TaNbI8 (P422)

This crystal was derived from TaTe4 (P4/mcc) by replacing 50% of the Ta by Nb in an ordered pattern, then replacing Te by I.

The geometry is from PBEsol (GPAW, 450 eV cutoff) under symmetry constraints. Single-point runs followed with the hybrid HSE06 (VASP). Values from the machine-learned potential PET-OMat-S follow a separate relaxation.

Computing times, on virtual CPUs of a shared server
Method | k-points | One run
PBEsol (GPAW) | 4×4×4 | 3.7 min on 2 CPUs
r2SCAN (VASP) | 4×4×4 | not given
HSE06 (VASP) | 3×3×2 | not given
PET-OMat-S | n/a | under 1 s on 1 CPU
One run is the wall time to compute the 10-atom cell from scratch, at fixed geometry with those k-points, plus any analysis of its bands, orbitals and charges, which differs between methods.

The cell's proportions changed by 33% as it relaxed. A machine-learned potential finds that this structure, once disturbed, distorts and gains at least 8 meV per atom. Spin-orbit coupling is left out of the properties listed below, though the crystal holds I. The formation energy's elemental references include the I2 molecule.

The crystal is tetragonal (P422). Its primitive cell in extended XYZ format, in Å:
10
Lattice="8.2441 0 0 0 8.2441 0 0 0 6.4657" pbc="T T T"
I 2.237 0.932 6.462
I 6.007 7.312 6.462
I 0.932 2.237 3.236
I 6.007 0.932 3.236
I 2.237 7.312 3.236
I 7.312 6.007 3.236
I 7.312 2.237 6.462
I 0.932 6.007 6.462
Nb 0 0 1.616
Ta 0 0 4.849

At 0 K, PET-OMat-S finds it unstable, with imaginary vibration at the zone centre (down to 88i cm⁻¹).

Property | PBEsol | HSE06 | PET-OMat-S
Band gap (eV) | 0.00 | 0.15 | n/a
Formation energy (eV/atom) | −0.630 | n/a | −0.522
Volume per atom (Å³) | 43.94 | n/a | 54.32

It has no band gap in PBEsol.